Relaxed structures: HfC

Biaxial strain was applied to HfC in the (001) plane. Positive strain is tensile. The atoms and the rest of the lattice relaxed, so that the only stress is the imposed one.

HfC (Fm-3m), -0.5% biaxial strain in the (001) plane, relaxed in PBEsol (VASP):
{"group": "I4/mmm", "cell": {"a": 3.24, "c": 4.614}, "sites": [["C", "2b", 0, 0, 0.5], ["Hf", "2a", 0, 0, 0]]}

HfC (Fm-3m), +0.5% biaxial strain in the (001) plane, relaxed in PBEsol (VASP):
{"group": "I4/mmm", "cell": {"a": 3.272, "c": 4.596}, "sites": [["C", "2b", 0, 0, 0.5], ["Hf", "2a", 0, 0, 0]]}

HfC (Fm-3m), +1% biaxial strain in the (001) plane, other dimensions held, relaxed in PBEsol (VASP):
{"group": "I4/mmm", "cell": {"a": 3.289, "c": 4.605}, "sites": [["C", "2b", 0, 0, 0.5], ["Hf", "2a", 0, 0, 0]]}
